Relaxed structures: Sr3CaHF7

One point defect at a time was put into Sr3CaHF7: F vacancy (site 2 of 5); F vacancy (site 4 of 5); Ca interstitial. The perfect cell has 24 atoms. Its lattice was held, and the atoms relaxed.

A neutral F vacancy (site 2 of 5) in Sr3CaHF7 (Amm2), 24-atom cell, spin-polarized, relaxed in PBEsol (VASP):
23
Lattice="0 -8.0242 0 4.0291 -4.0121 5.6909 -4.0291 4.0121 5.6909" pbc="T T T"
H -0.001 -4.017 1.363
F -0.006 0.003 1.434
Sr -0.006 -6.017 2.843
Sr 0.004 -2.007 2.841
F 2.015 -9.973 4.3
F -0.005 -4.013 4.266
F -2.015 -1.924 4.283
F -2.015 1.933 4.291
F 0.024 -8.007 4.369
Ca 2.015 -8.068 5.705
Sr -2.015 -4.013 5.691
Sr 2.015 -3.998 5.697
Ca -2.015 0.006 5.682
F 2.015 -6.103 7.042
F 2.015 -9.95 7.081
F 0.006 -4.009 7.125
F -2.015 -1.927 7.065
H 0.001 -0.005 7.054
F -2.015 1.927 7.072
Sr -0.004 -6.019 8.532
Sr 0.006 -2.005 8.534
F 0.005 -8.025 9.957
F -0.024 -3.995 10.06

A neutral F vacancy (site 4 of 5) in Sr3CaHF7 (Amm2), 24-atom cell, spin-polarized, relaxed in PBEsol (VASP):
23
Lattice="0 -8.0242 0 4.0291 -4.0121 5.6909 -4.0291 4.0121 5.6909" pbc="T T T"
H 0 -4.012 1.366
F 0 0 1.417
Sr 0 -6.011 2.844
Sr 0 -2.014 2.844
F 2.009 -9.952 4.303
F 2.009 -6.096 4.303
F 0 -4.012 4.258
F -2.009 -1.928 4.303
F -2.009 1.928 4.303
Ca 2.083 -8.024 5.709
Sr -2.012 -4.012 5.689
Sr 2.012 -4.012 5.689
Ca -2.083 0 5.709
H 0 0 6.982
F 2.025 -9.945 7.084
F 2.025 -6.103 7.084
F 0 -4.012 7.119
F -2.025 -1.921 7.084
F -2.025 1.921 7.084
Sr 0 -6.02 8.526
Sr 0 -2.004 8.526
F 0 0 9.941
F 0 -4.012 10.057

A neutral Ca interstitial in Sr3CaHF7 (Amm2), 24-atom cell, relaxed in PBEsol (VASP):
25
Lattice="0 -8.0242 0 4.0291 -4.0121 5.6909 -4.0291 4.0121 5.6909" pbc="T T T"
H 0.096 -4.012 1.272
F 0.104 -8.024 1.521
Sr -0.193 -5.825 2.818
Sr -0.193 -2.2 2.818
Ca 2.015 -8.024 2.905
F 2.015 -9.934 4.175
F 2.015 -6.115 4.175
F 0.158 -8.024 4.272
F 0.12 -4.012 4.37
F -2.015 -1.77 4.4
F -2.015 1.77 4.4
Sr -2.015 -4.012 5.432
Sr 2.015 -4.012 5.67
Ca -2.015 0 5.759
Ca 2.015 -8.024 5.983
F 2.015 -5.943 6.935
F 2.015 -2.081 6.935
H -0.096 0 6.963
F -2.015 -5.954 7.168
F -0.104 -4.012 7.212
F -2.015 -2.07 7.168
Sr 0.193 -6.212 8.509
Sr 0.193 -1.812 8.509
F -0.158 -4.012 9.963
F -0.12 0 10.061
